Relaxed structures: In3Al2P5

One point defect at a time was put into In3Al2P5: Al vacancy (site 1 of 2); In vacancy (site 2 of 3); Al-on-In antisite (site 2 of 3). The perfect cell has 30 atoms. Its lattice was held, and the atoms relaxed.

In3Al2P5 (Cm), relaxed in r2SCAN:
{"group": "Cm", "cell": {"a": 13.435, "b": 4.047, "c": 9.921, "beta": 119.48}, "sites": [["Al", "2a", 0.4026, 0, 0.6079], ["Al", "2a", 0.4971, 0.5, 0.9915], ["In", "2a", 0.1003, 0.5, 0.3937], ["In", "2a", 0.1996, 0, 0.8], ["In", "2a", 0.2991, 0.5, 0.2057], ["P", "2a", 0.0872, 0.5, 0.1274], ["P", "2a", 0.2097, 0, 0.5501], ["P", "2a", 0.3097, 0.5, 0.9564], ["P", "2a", 0.4024, 0, 0.3694], ["P", "2a", 0.4923, 0.5, 0.7478]]}

In3Al2P5 (Cm), relaxed in r2SCAN+D3(BJ):
{"group": "Cm", "cell": {"a": 13.377, "b": 4.029, "c": 9.878, "beta": 119.48}, "sites": [["Al", "2a", 0.4027, 0, 0.6081], ["Al", "2a", 0.4971, 0.5, 0.9915], ["In", "2a", 0.1003, 0.5, 0.3934], ["In", "2a", 0.1995, 0, 0.7999], ["In", "2a", 0.2991, 0.5, 0.2058], ["P", "2a", 0.0871, 0.5, 0.1273], ["P", "2a", 0.2097, 0, 0.5501], ["P", "2a", 0.3097, 0.5, 0.9565], ["P", "2a", 0.4025, 0, 0.3696], ["P", "2a", 0.4923, 0.5, 0.7478]]}

A neutral Al vacancy (site 1 of 2) in In3Al2P5 (Cm), 30-atom cell, relaxed in r2SCAN:
29
Lattice="-6.7175 -6.0708 -0.0015 -6.7175 6.0708 -0.0015 4.8836 0 -8.6357" pbc="T T T"
P -1.318 -4.175 -7.562
P -1.42 0 -7.619
P -1.318 4.175 -7.562
In 1.176 0 -7.198
In -5.547 -2.027 -6.845
In -5.547 2.027 -6.845
P -5.079 -4.137 -5.491
P -5.079 4.137 -5.491
P -4.97 0 -5.435
In -2.399 0 -5.264
In -2.54 -4.059 -5.224
In -2.54 4.059 -5.224
P -1.792 -2.015 -3.856
P -8.53 0 -3.873
P -1.792 2.015 -3.856
Al -6.195 -4.044 -3.374
Al -6.22 0 -3.404
Al -6.195 4.044 -3.374
P -5.674 -2.012 -2.195
P -5.674 2.012 -2.195
P 1.081 0 -2.04
In -3.155 -1.558 -1.649
In -9.783 0 -1.644
In -3.155 1.558 -1.649
P -9.18 -2.233 -0.426
P -9.18 2.233 -0.426
Al -6.846 -2.084 -0.133
P -0.114 0 -0.084
Al -6.846 2.084 -0.133

A neutral Al vacancy (site 1 of 2) in In3Al2P5 (Cm), 30-atom cell, relaxed in PBEsol:
29
Lattice="-6.6907 -6.0542 0.0003 -6.6907 6.0542 0.0003 4.8664 0 -8.603" pbc="T T T"
P -1.405 0 -7.593
P -1.317 -4.168 -7.532
P -1.317 4.168 -7.532
In 1.175 0 -7.203
In -5.528 -2.016 -6.815
In -5.528 2.016 -6.815
P -5.061 -4.137 -5.491
P -5.061 4.137 -5.491
P -4.936 0 -5.414
In -2.532 -4.045 -5.209
In -2.374 0 -5.238
In -2.532 4.045 -5.209
P -8.501 0 -3.86
P -1.794 -2.011 -3.827
P -1.794 2.011 -3.827
Al -6.166 -4.041 -3.362
Al -6.189 0 -3.386
Al -6.166 4.041 -3.362
P -5.634 -2.008 -2.187
P -5.634 2.008 -2.187
P 1.072 0 -2.028
In -3.129 -1.563 -1.613
In -9.746 0 -1.636
In -3.129 1.563 -1.613
P -9.147 -2.22 -0.42
P -9.147 2.22 -0.42
Al -6.813 -2.085 -0.127
P -0.148 0 -0.087
Al -6.813 2.085 -0.127

A neutral Al vacancy (site 1 of 2) in In3Al2P5 (Cm), 30-atom cell, relaxed in r2SCAN+D3(BJ):
29
Lattice="-6.6884 -6.0441 -0.0011 -6.6884 6.0441 -0.0011 4.8628 0 -8.5982" pbc="T T T"
P -1.409 0 -7.589
P -1.316 -4.158 -7.529
P -1.316 4.158 -7.529
In 1.182 0 -7.187
In -5.524 -2.017 -6.815
In -5.524 2.017 -6.815
P -5.061 -4.125 -5.472
P -5.061 4.125 -5.472
P -4.944 0 -5.409
In -2.532 -4.039 -5.202
In -2.381 0 -5.241
In -2.532 4.039 -5.202
P -8.493 0 -3.856
P -1.785 -2.007 -3.833
P -1.785 2.007 -3.833
Al -6.166 -4.029 -3.359
Al -6.191 0 -3.387
Al -6.166 4.029 -3.359
P -5.644 -2.005 -2.185
P -5.644 2.005 -2.185
P 1.073 0 -2.03
In -3.138 -1.544 -1.633
In -9.742 0 -1.635
In -3.138 1.544 -1.633
P -9.142 -2.226 -0.424
P -9.142 2.226 -0.424
Al -6.815 -2.076 -0.131
P -0.127 0 -0.084
Al -6.815 2.076 -0.131

A neutral In vacancy (site 2 of 3) in In3Al2P5 (Cm), 30-atom cell, spin-polarized, relaxed in r2SCAN:
29
Lattice="-6.7175 -6.0708 -0.0015 -6.7175 6.0708 -0.0015 4.8836 0 -8.6357" pbc="T T T"
P -1.299 -4.054 -7.524
P -1.299 0.007 -7.524
P -1.271 4.047 -7.509
In 1.207 -0.032 -6.932
In -5.51 2.056 -6.934
In -5.523 -2.024 -6.845
P -4.934 -4.078 -5.473
P -4.934 0.03 -5.473
P -4.985 4.047 -5.437
In -2.399 -4.037 -5.199
In -2.399 -0.01 -5.199
In -2.429 4.047 -5.225
P -8.415 -0.008 -3.874
P -1.698 2.031 -3.872
P -1.676 -2.024 -3.839
Al -6.093 -4.086 -3.407
Al -6.093 0.039 -3.407
Al -6.088 4.047 -3.333
P -5.738 -2.024 -2.215
P -5.563 2.019 -2.151
P 1.155 0.004 -2.15
In -9.75 0.087 -1.702
In -3.032 1.936 -1.7
P -2.35 -0.183 -0.461
P -9.068 2.207 -0.462
P -9.079 -2.024 -0.387
Al -0.026 -0.026 -0.068
Al -6.744 2.05 -0.069
Al -6.734 -2.024 -0.047

A neutral In vacancy (site 2 of 3) in In3Al2P5 (Cm), 30-atom cell, spin-polarized, relaxed in PBEsol (doubtful):
29
Lattice="-6.6907 -6.0542 0.0003 -6.6907 6.0542 0.0003 4.8664 0 -8.603" pbc="T T T"
P -1.29 -4.039 -7.48
P -1.29 0.003 -7.48
P -1.27 4.036 -7.478
In 1.228 -0.029 -6.95
In -5.463 2.047 -6.95
In -5.491 -2.018 -6.823
P -4.881 -4.072 -5.468
P -4.881 0.035 -5.468
P -4.992 4.036 -5.427
In -2.444 4.036 -5.207
In -2.346 -3.94 -5.13
In -2.346 -0.096 -5.13
P -8.38 0.001 -3.866
P -1.69 2.017 -3.866
P -1.817 -2.018 -3.551
Al -6.049 -4.059 -3.392
Al -6.049 0.023 -3.392
Al -6.146 4.036 -3.328
P -5.625 -2.018 -2.208
P 1.154 0.003 -2.147
P -5.537 2.015 -2.147
In -9.702 0.108 -1.692
In -3.011 1.91 -1.692
P -2.367 -0.281 -0.539
P -9.058 2.299 -0.538
P -9.035 -2.018 -0.398
Al -6.674 -2.018 -0.069
Al -0.053 -0.021 -0.073
Al -6.744 2.039 -0.072

A neutral In vacancy (site 2 of 3) in In3Al2P5 (Cm), 30-atom cell, spin-polarized, relaxed in r2SCAN+D3(BJ):
29
Lattice="-6.6884 -6.0441 -0.0011 -6.6884 6.0441 -0.0011 4.8628 0 -8.5982" pbc="T T T"
P -1.3 -4.037 -7.489
P -1.3 0.007 -7.489
P -1.265 4.029 -7.477
In 1.201 -0.035 -6.913
In -5.488 2.05 -6.915
In -5.495 -2.015 -6.816
P -4.907 -4.065 -5.455
P -4.907 0.035 -5.455
P -4.975 4.029 -5.412
In -2.383 -4.007 -5.162
In -2.383 -0.022 -5.162
In -2.427 4.029 -5.205
P -8.373 -0.01 -3.858
P -1.684 2.025 -3.857
P -1.703 -2.015 -3.759
Al -6.058 -4.065 -3.393
Al -6.058 0.036 -3.393
Al -6.078 4.029 -3.313
P -5.679 -2.015 -2.204
P 1.151 0.005 -2.141
P -5.537 2.01 -2.142
In -9.705 0.09 -1.697
In -3.017 1.925 -1.696
P -2.346 -0.205 -0.479
P -9.035 2.22 -0.48
P -9.035 -2.015 -0.389
Al -6.697 -2.015 -0.052
Al -0.03 -0.028 -0.069
Al -6.718 2.043 -0.07

A neutral Al-on-In antisite (site 2 of 3) in In3Al2P5 (Cm), 30-atom cell, relaxed in r2SCAN:
30
Lattice="-6.7175 -6.0708 -0.0015 -6.7175 6.0708 -0.0015 4.8836 0 -8.6357" pbc="T T T"
P -1.315 -4.053 -7.527
P -1.315 0.006 -7.527
P -1.284 4.047 -7.528
In -5.52 -2.024 -6.868
In 1.171 -0.012 -6.899
In -5.547 2.035 -6.9
P -4.94 -4.065 -5.468
P -4.94 0.017 -5.468
P -4.987 4.047 -5.444
In -2.402 -4.037 -5.198
In -2.402 -0.01 -5.198
In -2.431 4.047 -5.232
P -8.396 -0.014 -3.879
P -1.678 2.037 -3.877
P -1.778 -2.024 -3.756
Al -6.075 -4.034 -3.385
Al -6.075 -0.013 -3.385
Al -6.147 4.047 -3.368
P -5.441 -2.024 -2.158
P 1.129 0.003 -2.173
P -5.589 2.021 -2.175
Al -3.047 -2.024 -1.72
In -9.771 0.023 -1.73
In -3.054 2.001 -1.728
P -2.384 -0.112 -0.454
P -9.102 2.135 -0.456
P -9.043 -2.024 -0.397
Al -6.687 -2.024 -0.089
Al -0.028 -0.016 -0.08
Al -6.746 2.039 -0.081

A neutral Al-on-In antisite (site 2 of 3) in In3Al2P5 (Cm), 30-atom cell, relaxed in PBEsol:
30
Lattice="-6.6907 -6.0542 0.0003 -6.6907 6.0542 0.0003 4.8664 0 -8.603" pbc="T T T"
P -1.307 -4.041 -7.492
P -1.307 0.005 -7.492
P -1.275 4.036 -7.493
In 1.168 -0.012 -6.872
In -5.523 2.03 -6.872
In -5.496 -2.018 -6.839
P -4.918 -4.054 -5.45
P -4.918 0.018 -5.45
P -4.964 4.036 -5.426
In -2.391 -4.026 -5.176
In -2.391 -0.011 -5.176
In -2.421 4.036 -5.211
P -8.367 -0.013 -3.863
P -1.676 2.032 -3.863
P -1.772 -2.018 -3.746
Al -6.05 -4.023 -3.37
Al -6.05 -0.014 -3.37
Al -6.119 4.036 -3.353
P -5.419 -2.018 -2.15
P 1.129 0.003 -2.165
P -5.562 2.015 -2.165
Al -3.036 -2.018 -1.713
In -9.731 0.023 -1.719
In -3.04 1.995 -1.72
P -2.377 -0.109 -0.45
P -9.067 2.127 -0.45
P -9.012 -2.018 -0.393
Al -6.659 -2.018 -0.086
Al -0.026 -0.015 -0.076
Al -6.716 2.033 -0.076

A neutral Al-on-In antisite (site 2 of 3) in In3Al2P5 (Cm), 30-atom cell, relaxed in r2SCAN+D3(BJ):
30
Lattice="-6.6884 -6.0441 -0.0011 -6.6884 6.0441 -0.0011 4.8628 0 -8.5982" pbc="T T T"
P -1.31 -4.035 -7.495
P -1.31 0.006 -7.495
P -1.278 4.029 -7.496
In 1.166 -0.011 -6.869
In -5.523 2.026 -6.87
In -5.496 -2.015 -6.837
P -4.918 -4.047 -5.443
P -4.918 0.018 -5.443
P -4.967 4.029 -5.419
In -2.39 -4.019 -5.176
In -2.39 -0.011 -5.176
In -2.422 4.029 -5.211
P -8.359 -0.014 -3.862
P -1.67 2.029 -3.86
P -1.771 -2.015 -3.739
Al -6.048 -4.015 -3.368
Al -6.048 -0.014 -3.368
Al -6.12 4.029 -3.351
P 1.124 0.003 -2.164
P -5.565 2.012 -2.165
P -5.416 -2.015 -2.148
Al -3.035 -2.015 -1.712
In -9.73 0.023 -1.722
In -3.042 1.992 -1.721
P -2.374 -0.111 -0.452
P -9.062 2.126 -0.453
P -9.004 -2.015 -0.394
Al -6.657 -2.015 -0.089
Al -0.028 -0.015 -0.079
Al -6.716 2.03 -0.08
